Relaxed structures from a DFT study of W on Ge's site in GeTe (R3m)

They can include metastable forms and reference structures, such as a clean host or a free molecule. Learned potentials proposed many of the starting structures, and made any amorphous part.

A periodic cell (Ge49Te50W, charge -1, atomic moments summing to 0.8 μB), relaxed in r2SCAN+rVV10:
100
Lattice="10.4285 -6.0209 -7.205 0 12.0418 -7.205 10.4285 6.0209 7.205" pbc="T T T"
Ge 10.384 3.537 -10.802
Ge 8.308 7.109 -10.821
Ge 12.508 7.115 -10.801
Te 10.436 -1.199 -9.375
Te 14.609 6.064 -9.354
Te 8.314 9.645 -9.355
Te 12.531 9.638 -9.366
Te 4.146 9.724 -9.393
Te 16.716 9.697 -9.37
Te 8.309 2.43 -9.296
Te 12.486 2.442 -9.34
Te 6.194 6.067 -9.275
Te 10.393 6.055 -9.299
Ge 10.481 1.103 -7.217
Ge 14.576 1.123 -7.168
Ge 8.361 4.748 -7.227
Ge 12.505 4.737 -7.226
Ge 10.441 8.318 -7.219
Ge 6.277 8.414 -7.193
Ge 14.656 8.423 -7.229
Ge 12.556 11.946 -7.225
Ge 8.289 11.952 -7.123
Te 19.064 11.055 -6.037
Te 12.547 7.28 -5.752
Te 16.75 7.341 -5.786
Te 14.699 10.9 -5.773
Te 10.208 -3.705 -5.688
Te 8.35 0.041 -5.744
Te 12.53 0.029 -5.725
Te 6.247 3.648 -5.73
Te 10.441 3.658 -5.747
Te 14.66 3.672 -5.742
Te 4.174 7.282 -5.739
Te 8.347 7.265 -5.749
Te 6.249 10.88 -5.677
Te 10.463 10.892 -5.683
Te 1.879 10.84 -5.624
Ge 12.511 2.231 -3.75
Ge 8.174 9.662 -3.765
Ge 6.258 -1.272 -3.65
Ge 14.596 -1.348 -3.709
Ge 4.301 2.386 -3.699
Ge 16.618 2.367 -3.655
Ge 10.434 13.045 -3.701
Ge 6.202 13.166 -3.742
Ge 10.443 -1.263 -3.583
Ge 8.32 2.322 -3.6
Ge 2.076 5.918 -3.641
Ge 6.193 5.964 -3.621
Ge 10.429 5.983 -3.6
Ge 14.6 5.977 -3.606
Ge 18.807 5.956 -3.626
Ge 4.156 9.578 -3.619
Ge 12.492 9.556 -3.607
Ge 16.688 9.614 -3.605
Ge 14.603 13.24 -3.598
Te 10.452 1.204 -2.183
Te 14.621 1.251 -2.19
Te 8.324 4.868 -2.154
Te 12.529 4.868 -2.163
Te 16.701 4.855 -2.154
Te 6.221 8.496 -2.153
Te 10.418 8.497 -2.157
Te 8.357 12.101 -2.19
Te 6.261 1.229 -2.125
Te 19.043 1.255 -2.094
Te 4.161 4.836 -2.14
Te 14.639 8.49 -2.142
Te 12.508 12.116 -2.147
Te 10.586 15.993 -1.983
W 0.449 0.292 -0.313
Ge 3.205 0.167 -0.212
Ge 1.808 2.706 -0.153
Ge 16.756 -0.054 -0.127
Ge 10.384 3.498 -0.088
Ge 14.602 3.534 -0.091
Ge 8.289 7.146 -0.099
Ge 12.456 7.156 -0.127
Ge 6.247 10.841 -0.097
Ge 10.403 10.779 -0.119
Ge 8.408 14.47 -0.083
Ge 6.157 3.478 0.011
Ge 18.693 3.597 0.002
Ge 16.677 7.154 -0.022
Ge 14.616 10.78 -0.022
Ge 12.493 14.382 0.008
Te 10.373 6.05 1.348
Te 12.511 2.393 1.351
Te 16.656 2.455 1.442
Te 14.564 6.059 1.411
Te 8.314 9.707 1.366
Te 12.472 9.679 1.413
Te 10.422 13.291 1.447
Te 8.319 2.459 1.451
Te 6.257 6.054 1.473
Te 4.168 2.399 1.577
Ge 10.302 8.468 3.226
Ge 12.574 4.644 3.361
Ge 8.428 4.801 3.669
Te 12.313 7.167 4.54

A periodic cell (Ge49Te50W, charge +1, atomic moments summing to 2.5 μB), relaxed in r2SCAN+rVV10:
100
Lattice="10.4285 -6.0209 -7.205 0 12.0418 -7.205 10.4285 6.0209 7.205" pbc="T T T"
Ge 10.439 3.596 -10.895
Ge 8.354 7.173 -10.883
Ge 12.525 7.175 -10.881
Te 10.434 -1.143 -9.423
Te 8.352 2.474 -9.407
Te 12.512 2.476 -9.407
Te 6.267 6.07 -9.399
Te 10.434 6.087 -9.385
Te 14.597 6.076 -9.398
Te 4.188 9.693 -9.401
Te 8.341 9.674 -9.373
Te 12.532 9.678 -9.371
Te 16.679 9.689 -9.401
Ge 10.438 1.128 -7.291
Ge 8.364 4.755 -7.269
Ge 12.508 4.757 -7.267
Ge 6.268 8.381 -7.277
Ge 10.442 8.351 -7.257
Ge 14.613 8.381 -7.277
Ge 8.344 11.989 -7.228
Ge 12.536 11.991 -7.229
Te 10.436 -3.676 -6.01
Te 1.957 10.964 -5.937
Te 18.911 10.963 -5.933
Te 8.357 0.019 -5.807
Te 12.509 0.023 -5.81
Te 6.236 3.646 -5.778
Te 10.432 3.645 -5.8
Te 14.63 3.647 -5.776
Te 4.161 7.292 -5.803
Te 8.346 7.265 -5.797
Te 12.525 7.266 -5.793
Te 16.708 7.289 -5.806
Te 6.236 10.889 -5.78
Te 14.636 10.893 -5.786
Te 10.434 10.897 -5.742
Ge 6.285 -1.269 -3.663
Ge 14.595 -1.269 -3.667
Ge 4.273 2.386 -3.676
Ge 16.592 2.398 -3.69
Ge 2.098 5.985 -3.678
Ge 6.276 5.979 -3.658
Ge 10.439 5.962 -3.675
Ge 14.609 5.984 -3.658
Ge 18.783 5.984 -3.679
Ge 4.192 9.592 -3.663
Ge 8.361 9.561 -3.655
Ge 12.527 9.562 -3.656
Ge 16.689 9.591 -3.666
Ge 10.442 13.083 -3.697
Ge 6.26 13.194 -3.669
Ge 14.618 13.199 -3.674
Ge 10.443 -1.212 -3.594
Ge 8.356 2.365 -3.647
Ge 12.519 2.364 -3.644
Te 1.98 1.196 -2.152
Te 10.431 1.246 -2.18
Te 18.892 1.198 -2.157
Te 6.278 1.258 -2.177
Te 14.59 1.26 -2.18
Te 4.183 4.87 -2.203
Te 8.352 4.861 -2.197
Te 12.518 4.863 -2.201
Te 16.684 4.869 -2.201
Te 6.25 8.476 -2.173
Te 10.438 8.465 -2.183
Te 14.625 8.483 -2.173
Te 8.35 12.083 -2.2
Te 12.523 12.082 -2.2
Te 10.433 15.837 -2.116
Ge 4.196 -0.051 -0.067
Ge 16.688 -0.045 -0.076
Ge 2.123 3.594 -0.091
Ge 6.257 3.559 -0.062
Ge 14.623 3.562 -0.063
Ge 18.761 3.593 -0.095
Ge 4.184 7.169 -0.052
Ge 6.279 10.789 -0.053
Ge 10.441 10.79 -0.063
Ge 14.6 10.788 -0.051
Ge 8.364 14.409 -0.069
Ge 12.518 14.411 -0.068
Ge 10.441 3.569 -0.032
Ge 8.348 7.168 -0.048
Ge 12.532 7.17 -0.047
Ge 16.697 7.172 -0.049
Te 4.17 2.467 1.414
Te 8.338 2.468 1.421
Te 12.532 2.471 1.419
Te 16.698 2.469 1.408
Te 6.263 6.069 1.428
Te 10.435 6.071 1.42
Te 14.605 6.072 1.43
Te 8.359 9.674 1.42
Te 12.511 9.673 1.425
Te 10.434 13.304 1.416
Ge 8.336 4.76 3.526
Ge 12.544 4.759 3.528
Ge 10.442 8.391 3.489
W 10.429 6.056 6.839

A periodic cell (Ge49Te50W, charge +1, atomic moments summing to 2.5 μB), relaxed in r2SCAN+rVV10:
100
Lattice="10.4285 -6.0209 -7.205 0 12.0418 -7.205 10.4285 6.0209 7.205" pbc="T T T"
Ge 10.436 3.623 -10.883
Ge 8.358 7.221 -10.877
Ge 12.51 7.221 -10.877
Te 10.437 -1.195 -9.412
Te 8.357 2.417 -9.401
Te 12.517 2.417 -9.401
Te 6.27 6.02 -9.399
Te 10.434 6.025 -9.382
Te 14.604 6.024 -9.4
Te 4.184 9.631 -9.415
Te 8.353 9.632 -9.4
Te 12.523 9.633 -9.401
Te 16.689 9.631 -9.413
Ge 10.435 1.195 -7.271
Ge 8.357 4.814 -7.255
Ge 12.519 4.815 -7.254
Ge 6.256 8.433 -7.275
Ge 10.437 8.401 -7.261
Ge 14.617 8.436 -7.275
Te 10.437 -3.755 -5.96
Te 1.973 10.91 -5.961
Te 18.897 10.909 -5.958
Te 8.358 -0.026 -5.799
Te 12.517 -0.02 -5.8
Te 6.239 3.602 -5.765
Te 10.438 3.607 -5.795
Te 14.637 3.602 -5.766
Te 4.162 7.247 -5.806
Te 8.347 7.223 -5.802
Te 12.529 7.226 -5.801
Te 16.711 7.245 -5.806
Te 6.244 10.844 -5.801
Te 14.634 10.846 -5.802
Te 10.439 10.867 -5.761
Ge 6.274 -1.212 -3.666
Ge 14.601 -1.209 -3.666
Ge 4.259 2.458 -3.673
Ge 16.617 2.457 -3.674
Ge 2.087 6.033 -3.666
Ge 10.439 6.026 -3.66
Ge 18.788 6.034 -3.664
Ge 4.193 9.629 -3.653
Ge 8.346 9.62 -3.652
Ge 16.68 9.627 -3.653
Ge 10.437 13.118 -3.704
Ge 6.25 13.244 -3.668
Ge 14.625 13.241 -3.667
Ge 10.438 -1.18 -3.649
Ge 8.359 2.417 -3.646
Ge 12.516 2.417 -3.646
Ge 6.267 6.029 -3.649
Ge 14.608 6.028 -3.649
Ge 12.531 9.62 -3.649
Te 6.269 1.21 -2.195
Te 10.438 1.195 -2.185
Te 14.609 1.212 -2.196
Te 4.182 4.826 -2.196
Te 8.349 4.823 -2.195
Te 12.526 4.823 -2.195
Te 16.693 4.822 -2.196
Te 6.252 8.437 -2.188
Te 10.438 8.431 -2.196
Te 14.625 8.435 -2.185
Te 8.353 12.03 -2.205
Te 12.523 12.031 -2.204
Te 1.98 1.141 -2.14
Te 18.894 1.14 -2.142
Te 10.435 15.789 -2.134
Ge 4.191 0.002 -0.07
Ge 16.685 0.003 -0.072
Ge 2.101 3.62 -0.067
Ge 6.256 3.612 -0.054
Ge 14.617 3.612 -0.055
Ge 18.773 3.616 -0.069
Ge 10.436 10.853 -0.06
Ge 8.352 14.445 -0.073
Ge 12.52 14.446 -0.074
Ge 8.345 0.016 -0.035
Ge 12.533 0.015 -0.037
Ge 10.438 3.616 -0.046
Ge 4.188 7.215 -0.038
Ge 8.352 7.228 -0.045
Ge 12.518 7.229 -0.048
Ge 16.687 7.214 -0.037
Ge 6.28 10.842 -0.043
Ge 14.593 10.843 -0.041
Te 4.178 2.408 1.408
Te 8.35 2.429 1.417
Te 12.527 2.427 1.416
Te 16.695 2.409 1.407
Te 6.276 6.016 1.419
Te 10.435 6.023 1.404
Te 14.595 6.017 1.417
Te 8.368 9.637 1.415
Te 12.504 9.636 1.415
Te 10.438 13.251 1.404
Ge 8.338 4.807 3.526
Ge 12.534 4.807 3.526
Ge 10.437 8.447 3.522
W 10.435 6.02 6.837

A periodic cell (Ge49Te50W, charge -1, atomic moments summing to 0.8 μB), relaxed in r2SCAN+rVV10:
100
Lattice="10.4285 -6.0209 -7.205 0 12.0418 -7.205 10.4285 6.0209 7.205" pbc="T T T"
Ge 10.366 3.585 -10.791
Ge 8.29 7.17 -10.796
Ge 12.485 7.197 -10.806
Te 10.445 -1.237 -9.389
Te 12.491 2.392 -9.357
Te 14.59 6.028 -9.368
Te 8.324 9.616 -9.361
Te 12.52 9.613 -9.369
Te 16.717 9.638 -9.392
Te 4.151 9.658 -9.388
Te 8.311 2.366 -9.288
Te 6.206 6.007 -9.293
Te 10.392 6.004 -9.303
Ge 12.568 11.991 -7.263
Ge 10.482 1.185 -7.185
Ge 14.559 1.183 -7.153
Ge 8.359 4.808 -7.222
Ge 12.512 4.806 -7.199
Ge 10.431 8.383 -7.203
Ge 6.272 8.476 -7.189
Ge 14.659 8.457 -7.243
Ge 8.3 12.004 -7.152
Te 19.067 11.003 -6.046
Te 12.552 7.241 -5.753
Te 16.749 7.302 -5.792
Te 14.698 10.849 -5.788
Te 10.259 -3.769 -5.681
Te 8.358 -0.008 -5.736
Te 12.528 -0.002 -5.709
Te 6.25 3.603 -5.725
Te 10.446 3.621 -5.743
Te 14.642 3.632 -5.724
Te 4.175 7.236 -5.742
Te 8.363 7.223 -5.75
Te 1.863 10.764 -5.666
Te 6.257 10.844 -5.711
Te 10.469 10.864 -5.713
Ge 12.521 2.237 -3.756
Ge 8.197 9.703 -3.763
Ge 14.581 -1.283 -3.713
Ge 4.284 2.464 -3.688
Ge 10.425 13.102 -3.684
Ge 6.192 13.247 -3.714
Ge 6.24 -1.209 -3.637
Ge 10.429 -1.212 -3.612
Ge 8.312 2.364 -3.598
Ge 16.652 2.423 -3.611
Ge 2.077 5.993 -3.643
Ge 6.204 6.005 -3.599
Ge 10.439 6.021 -3.595
Ge 14.582 6.009 -3.6
Ge 18.796 6.001 -3.61
Ge 4.167 9.624 -3.614
Ge 12.505 9.605 -3.6
Ge 16.691 9.625 -3.598
Ge 14.603 13.266 -3.613
Te 10.448 1.16 -2.171
Te 14.629 1.193 -2.182
Te 8.335 4.813 -2.15
Te 12.534 4.808 -2.165
Te 10.431 8.446 -2.165
Te 6.228 8.458 -2.167
Te 8.352 12.054 -2.197
Te 12.512 12.051 -2.154
Te 6.25 1.202 -2.14
Te 19.011 1.21 -2.08
Te 4.165 4.805 -2.146
Te 16.706 4.804 -2.143
Te 14.638 8.444 -2.142
Te 10.566 15.91 -2.036
W 0.458 0.252 -0.332
Ge 3.22 0.177 -0.201
Ge 1.795 2.714 -0.177
Ge 16.763 0.004 -0.104
Ge 10.389 3.572 -0.084
Ge 14.586 3.573 -0.096
Ge 8.297 7.203 -0.081
Ge 12.455 7.179 -0.131
Ge 10.398 10.837 -0.092
Ge 6.235 10.899 -0.061
Ge 8.399 14.509 -0.109
Ge 6.152 3.555 0.021
Ge 18.715 3.622 0.005
Ge 16.683 7.207 -0.002
Ge 14.593 10.836 -0.008
Ge 12.493 14.4 0.005
Te 12.515 2.354 1.364
Te 16.666 2.4 1.43
Te 10.392 5.995 1.353
Te 14.572 5.99 1.403
Te 12.479 9.623 1.401
Te 8.296 9.66 1.368
Te 10.419 13.234 1.433
Te 8.326 2.415 1.451
Te 6.258 6.01 1.454
Te 4.15 2.387 1.57
Ge 12.572 4.65 3.32
Ge 10.315 8.566 3.307
Ge 8.412 4.845 3.639
Te 12.309 7.114 4.549

A periodic cell (Ge49Te50W, charge -2), relaxed in r2SCAN+rVV10:
100
Lattice="10.4285 -6.0209 -7.205 0 12.0418 -7.205 10.4285 6.0209 7.205" pbc="T T T"
Ge 10.381 3.606 -10.785
Ge 8.314 7.184 -10.791
Ge 12.486 7.2 -10.795
Te 10.452 -1.232 -9.373
Te 14.598 6.038 -9.359
Te 8.334 9.627 -9.354
Te 12.529 9.62 -9.36
Te 4.163 9.661 -9.373
Te 16.73 9.65 -9.383
Te 8.323 2.38 -9.277
Te 12.503 2.399 -9.347
Te 6.223 6.016 -9.284
Te 10.402 6.012 -9.29
Ge 16.668 4.891 -7.263
Ge 8.338 -2.401 -7.154
Ge 6.265 1.193 -7.194
Ge 10.497 1.188 -7.17
Ge 4.179 4.824 -7.2
Ge 8.365 4.821 -7.202
Ge 12.525 4.815 -7.192
Ge 2.087 8.423 -7.159
Ge 10.444 8.418 -7.185
Ge 6.285 8.492 -7.176
Ge 14.669 8.464 -7.235
Ge 14.568 1.193 -7.143
Ge 8.316 12.008 -7.146
Te 19.082 11.024 -6.041
Te 16.758 7.309 -5.781
Te 14.707 10.857 -5.781
Te 10.27 -3.771 -5.654
Te 8.372 0.002 -5.72
Te 12.541 0.007 -5.692
Te 6.261 3.611 -5.707
Te 10.455 3.627 -5.734
Te 14.646 3.641 -5.717
Te 8.374 7.236 -5.734
Te 12.558 7.249 -5.747
Te 4.189 7.25 -5.724
Te 6.27 10.856 -5.697
Te 10.482 10.874 -5.702
Te 1.872 10.781 -5.648
Ge 8.214 9.725 -3.75
Ge 14.6 -1.311 -3.728
Ge 12.546 2.246 -3.738
Ge 4.276 2.462 -3.674
Ge 6.172 13.288 -3.733
Ge 6.248 -1.194 -3.627
Ge 10.444 -1.207 -3.605
Ge 8.317 2.371 -3.585
Ge 16.701 2.416 -3.558
Ge 2.091 5.996 -3.627
Ge 6.21 6.012 -3.586
Ge 10.451 6.029 -3.588
Ge 14.61 6.009 -3.591
Ge 18.812 6.016 -3.598
Ge 4.176 9.644 -3.609
Ge 12.515 9.629 -3.592
Ge 16.707 9.64 -3.588
Ge 10.447 13.176 -3.605
Ge 14.622 13.274 -3.6
Te 10.458 1.173 -2.16
Te 14.646 1.203 -2.16
Te 12.547 4.817 -2.154
Te 6.241 8.47 -2.159
Te 10.445 8.453 -2.156
Te 8.369 12.067 -2.173
Te 6.253 1.21 -2.126
Te 19.026 1.179 -2.088
Te 4.174 4.809 -2.126
Te 8.348 4.82 -2.141
Te 16.72 4.822 -2.123
Te 14.653 8.455 -2.137
Te 12.535 12.059 -2.128
Te 10.543 15.922 -2.058
W 0.511 0.285 -0.33
Ge 3.176 0.185 -0.232
Ge 1.758 2.658 -0.226
Ge 12.581 -0.05 -0.061
Ge 16.779 0.014 -0.09
Ge 10.406 3.578 -0.085
Ge 14.607 3.565 -0.099
Ge 8.306 7.214 -0.084
Ge 12.473 7.189 -0.121
Ge 10.402 10.862 -0.095
Ge 8.418 14.523 -0.095
Ge 6.176 3.566 0.064
Te 12.53 2.351 1.363
Te 16.684 2.407 1.444
Te 10.402 6.003 1.355
Te 14.586 5.995 1.413
Te 12.491 9.633 1.409
Te 8.302 9.672 1.369
Te 10.433 13.243 1.446
Te 8.355 2.413 1.464
Te 6.27 6.033 1.472
Te 4.194 2.42 1.62
Ge 12.577 4.622 3.324
Ge 10.303 8.576 3.307
Ge 8.405 4.839 3.592
Te 12.292 7.097 4.513

A periodic cell (Ge24Te25W, charge -2), relaxed in r2SCAN+rVV10:
50
Lattice="0 0 -10.8076 10.4285 6.0209 -3.6025 0 -12.0418 -3.6025" pbc="T T T"
Ge 6.273 -8.401 -14.467
Ge 8.315 -4.826 -14.514
Ge 10.402 -1.137 -14.369
Ge 8.335 2.425 -14.359
Te 0.11 -9.917 -13.187
Te 8.553 4.838 -13.075
Te 2.104 -6.064 -12.966
Te 6.215 -5.965 -13.015
Te 4.291 -9.557 -12.902
Te 4.172 -2.41 -12.869
Te 8.366 -2.41 -12.924
Te 6.292 1.171 -12.907
Te 10.393 1.197 -12.815
Ge 8.16 -7.13 -11.009
Ge 1.42 -2.704 -10.994
Ge 8.447 0.058 -10.976
Ge 2.092 -10.716 -10.87
Ge 10.369 3.666 -10.874
Ge 4.177 -7.226 -10.775
Ge 6.187 -3.656 -10.761
Ge 4.275 0.021 -10.764
Te 0.046 -11.964 -9.361
Te 6.315 -1.226 -9.298
Te 8.364 2.446 -9.342
Te 2.137 -8.346 -9.199
Te 8.626 -4.955 -9.185
Te 4.268 -4.809 -9.227
Te 2.221 -0.884 -9.181
Ge 6.203 -6.022 -7.368
Ge 0.029 -9.654 -7.263
Ge 8.395 -2.488 -7.273
Ge 4.279 -2.431 -7.311
Ge 6.285 1.163 -7.271
Ge 2.053 -6.022 -7.227
Te 10.348 3.896 -6.053
Te 4.204 -7.213 -5.759
Te 2.114 -3.557 -5.76
Te 0.036 -7.211 -5.681
Te 6.307 -3.623 -5.75
Te 4.219 0.039 -5.741
Te 8.43 -0.048 -5.705
Te 6.294 3.606 -5.729
Ge 2.12 -1.204 -3.889
Ge 2.114 -8.434 -3.68
Ge 0 -4.915 -3.655
Ge 4.088 -4.79 -3.695
Ge 6.199 -1.266 -3.594
Ge 4.152 2.359 -3.615
Te 1.971 1.03 -2.097
W 0.18 -0.445 -0.25

A periodic cell (Ge24Te25W, charge +3, net moment 1 μB), relaxed in HSE06:
50
Lattice="0 0 -10.8076 10.4285 6.0209 -3.6025 0 -12.0418 -3.6025" pbc="T T T"
Ge 6.231 -8.429 -14.453
Ge 8.349 -4.834 -14.42
Ge 10.406 -1.191 -14.388
Te 0.04 -9.763 -13.188
Te 8.546 4.899 -13.108
Te 4.195 -9.604 -12.968
Te 2.099 -6.065 -12.971
Te 4.206 -2.42 -12.957
Te 6.302 1.233 -12.964
Te 6.303 -6.031 -12.918
Te 8.376 -2.422 -12.898
Ge 6.055 -3.521 -10.973
Ge 2.013 -3.689 -10.883
Ge 4.177 0.069 -10.858
Ge 2.04 -10.857 -10.787
Ge 4.133 -7.241 -10.801
Ge 10.419 -3.658 -10.798
Ge 8.305 0.004 -10.831
Ge 10.414 3.614 -10.825
Te 1.946 -1.11 -9.642
Te 4.17 -4.79 -9.375
Te 6.22 -1.146 -9.362
Te 2.071 -8.463 -9.281
Te 6.253 -8.43 -9.298
Te 0.013 -4.823 -9.329
Te 8.368 2.458 -9.336
Te 8.434 -4.895 -9.197
Ge 10.392 1.024 -7.348
Ge 2.083 -6.008 -7.214
Ge 6.288 -6.022 -7.207
Ge 4.19 -2.438 -7.186
Ge 8.287 -2.446 -7.242
Ge 6.218 1.178 -7.207
Ge 8.334 4.791 -7.232
Te 0.009 -7.184 -5.75
Te 4.237 -7.182 -5.788
Te 8.367 -0.04 -5.777
Te 2.098 -3.584 -5.715
Te 6.265 -3.6 -5.714
Te 0.008 -0.011 -5.683
Te 4.172 0.01 -5.709
W 0.022 -12.016 -4.024
Ge 2.087 -8.442 -3.663
Ge 2.046 -1.237 -3.668
Ge 8.353 2.402 -3.655
Ge 4.338 2.487 -3.747
Ge 4.171 -4.865 -3.625
Ge 6.267 -1.213 -3.627
Te 0.034 -2.289 -2.06
Te 2.023 1.114 -2.067

A periodic cell (Ge24Te25W, charge +2, net moment 2 μB), relaxed in HSE06:
50
Lattice="0 0 -10.8076 10.4285 6.0209 -3.6025 0 -12.0418 -3.6025" pbc="T T T"
Ge 8.332 -4.846 -14.424
Ge 10.402 -1.182 -14.394
Te 0.044 -9.774 -13.176
Te 8.497 4.901 -13.088
Te 2.112 -6.054 -12.952
Te 4.221 -2.407 -12.953
Te 6.31 1.231 -12.963
Te 6.3 -6.03 -12.915
Te 8.369 -2.406 -12.913
Ge 2.027 -3.658 -10.853
Ge 6.094 -3.568 -10.94
Ge 10.411 -3.632 -10.862
Ge 4.175 0.013 -10.872
Ge 4.138 -7.248 -10.833
Ge 8.3 -0.004 -10.839
Ge 6.239 3.596 -10.845
Ge 10.4 3.611 -10.821
Te 1.985 -1.103 -9.576
Te 4.169 -4.788 -9.376
Te 4.204 2.424 -9.361
Te 2.106 -8.441 -9.309
Te 0.02 -4.816 -9.328
Te 8.471 -4.843 -9.254
Te 6.248 -1.171 -9.348
Te 8.36 2.445 -9.31
Ge 8.28 -2.445 -7.251
Ge 10.392 1.042 -7.333
Ge 2.079 -6.01 -7.227
Ge 6.254 -6.036 -7.246
Ge 4.182 -2.449 -7.19
Ge 2.05 1.182 -7.204
Ge 6.224 1.184 -7.231
Ge 8.313 4.798 -7.23
Te 4.223 -7.2 -5.759
Te 8.373 -0.025 -5.772
Te 0.029 -7.187 -5.749
Te 2.104 -3.593 -5.71
Te 6.274 -3.599 -5.724
Te 0.015 0.002 -5.698
Te 4.174 0.016 -5.711
Te 6.261 3.613 -5.708
Ge 2.102 -8.44 -3.668
Ge 2.061 -1.213 -3.661
Ge 4.25 2.448 -3.696
Ge 4.147 -4.857 -3.635
Ge 6.265 -1.22 -3.626
Ge 8.33 2.406 -3.646
Te 2.011 1.156 -2.104
Te 0.045 -2.288 -2.049
W 0.001 0.001 -0.374

A periodic cell (Ge24Te25W, charge +1, net moment 3 μB), relaxed in HSE06:
50
Lattice="0 0 -10.8076 10.4285 6.0209 -3.6025 0 -12.0418 -3.6025" pbc="T T T"
Ge 8.325 -4.852 -14.436
Ge 10.392 -1.171 -14.418
Te 0.04 -9.744 -13.129
Te 8.483 4.892 -13.074
Te 2.103 -6.058 -12.965
Te 6.301 1.224 -12.966
Te 6.274 -6.026 -12.937
Te 4.213 -2.413 -12.933
Te 8.362 -2.41 -12.93
Ge 2.066 -3.623 -10.85
Ge 6.129 -3.561 -10.889
Ge 10.406 -3.634 -10.856
Ge 4.172 0.003 -10.866
Ge 8.307 -0.004 -10.855
Ge 4.141 -7.259 -10.833
Ge 6.238 3.597 -10.825
Ge 10.391 3.609 -10.834
Te 2.009 -1.12 -9.53
Te 6.24 -1.177 -9.362
Te 2.103 -8.437 -9.313
Te 8.453 -4.87 -9.284
Te 0.02 -4.814 -9.344
Te 4.177 -4.783 -9.343
Te 4.206 2.426 -9.33
Te 8.35 2.422 -9.333
Ge 10.414 1.064 -7.286
Ge 8.331 4.806 -7.269
Ge 2.076 -6.011 -7.225
Ge 6.251 -6.029 -7.243
Ge 4.185 -2.464 -7.215
Ge 8.33 -2.43 -7.25
Ge 2.075 1.197 -7.221
Ge 6.217 1.191 -7.23
Te 4.212 -7.203 -5.761
Te 0.019 -7.19 -5.731
Te 2.095 -3.597 -5.728
Te 6.274 -3.601 -5.741
Te 0.013 0.002 -5.717
Te 4.175 0.013 -5.714
Te 8.381 -0.021 -5.741
Te 6.251 3.607 -5.721
Ge 2.091 -8.438 -3.662
Ge 4.151 -4.85 -3.651
Ge 2.061 -1.218 -3.653
Ge 4.254 2.45 -3.72
Ge 6.261 -1.221 -3.623
Ge 8.335 2.4 -3.643
Te 0.013 -2.289 -2.079
Te 1.996 1.147 -2.109
W 0.008 0.006 -0.334

A periodic cell (Ge24Te25W, net moment 4 μB), relaxed in HSE06:
50
Lattice="0 0 -10.8076 10.4285 6.0209 -3.6025 0 -12.0418 -3.6025" pbc="T T T"
Ge 8.332 -4.878 -14.447
Ge 10.403 -1.174 -14.417
Te 0.049 -9.752 -13.11
Te 8.457 4.877 -13.083
Te 2.107 -6.044 -12.975
Te 6.274 -6.027 -12.943
Te 4.22 -2.415 -12.936
Te 8.362 -2.422 -12.945
Te 6.282 1.204 -12.948
Ge 10.421 -3.598 -10.891
Ge 4.177 -0.005 -10.881
Ge 8.312 -0.002 -10.87
Ge 4.15 -7.256 -10.847
Ge 2.077 -3.603 -10.839
Ge 6.194 -3.608 -10.838
Ge 6.253 3.605 -10.835
Ge 10.375 3.628 -10.845
Te 2.008 -1.106 -9.508
Te 0.013 -4.805 -9.357
Te 6.252 -1.18 -9.373
Te 2.11 -8.436 -9.314
Te 8.502 -4.876 -9.292
Te 4.186 -4.791 -9.336
Te 4.215 2.432 -9.341
Te 8.35 2.42 -9.34
Ge 6.247 -6.077 -7.253
Ge 8.322 4.8 -7.265
Ge 2.064 -6.012 -7.23
Ge 4.189 -2.452 -7.214
Ge 8.352 -2.429 -7.239
Ge 10.405 1.15 -7.231
Ge 2.093 1.207 -7.245
Ge 6.224 1.198 -7.246
Te 6.278 -3.612 -5.754
Te 0.022 -7.183 -5.733
Te 4.186 -7.212 -5.744
Te 2.088 -3.592 -5.742
Te 0.027 0.01 -5.729
Te 4.18 0.018 -5.716
Te 8.38 -0.008 -5.733
Te 6.251 3.606 -5.723
W 10.398 6.004 -3.857
Ge 2.084 -8.427 -3.677
Ge 4.156 -4.846 -3.664
Ge 2.099 -1.223 -3.692
Ge 8.293 2.423 -3.651
Ge 6.255 -1.232 -3.628
Ge 4.163 2.397 -3.644
Te 0.035 -2.241 -2.087
Te 1.927 1.104 -2.099

A periodic cell (Ge24Te25W, charge -1, net moment 1 μB), relaxed in HSE06:
50
Lattice="0 0 -10.8076 10.4285 6.0209 -3.6025 0 -12.0418 -3.6025" pbc="T T T"
Te 10.324 -3.767 -16.369
Ge 8.265 -4.892 -14.491
Ge 10.403 -1.158 -14.464
Ge 4.142 -4.788 -14.356
Te 8.669 5.006 -13.163
Te 8.327 -2.365 -13.002
Te 6.359 1.299 -12.963
Te 4.251 -2.338 -12.891
Te 4.244 -9.589 -12.782
Te 6.265 -6.027 -12.825
Te 2.144 -5.941 -12.847
Ge 10.345 -3.571 -11.067
Ge 4.167 -7.271 -10.925
Ge 2.055 -3.759 -10.931
Ge 6.123 -3.471 -10.909
Ge 3.259 0.193 -10.938
Ge 10.324 3.582 -10.889
Ge 2.018 -10.875 -10.843
Ge 8.353 -0.039 -10.751
Ge 6.202 3.58 -10.752
Te 0.047 -4.825 -9.353
Te 2.142 -8.403 -9.329
Te 6.34 -8.379 -9.312
Te 4.259 -4.736 -9.329
Te 10.4 6.005 -9.316
Te 1.899 -1.217 -9.162
Te 6.355 -1.191 -9.243
Te 8.34 2.42 -9.221
Te 8.745 -4.797 -9.126
Ge 2.129 -6.067 -7.264
Ge 6.297 -6.015 -7.291
Ge 4.199 -2.457 -7.26
Ge 8.2 -2.364 -7.331
Ge 6.217 1.225 -7.321
Ge 8.468 4.889 -7.148
Te 4.303 -7.185 -5.759
Te 2.115 -3.645 -5.798
Te 0.101 -7.19 -5.685
Te 6.274 -3.567 -5.75
Te 4.221 0.036 -5.728
Te 8.459 0.034 -5.729
Ge 2.081 -1.296 -3.862
Ge 4.398 2.538 -3.807
Ge 1.8 -9.313 -3.731
Ge 0.056 -5.002 -3.707
Ge 6.238 -1.143 -3.663
Ge 8.366 2.439 -3.69
Te 1.988 1.148 -2.596
Te 0.216 -2.069 -1.92
W 0.524 0.302 -0.236
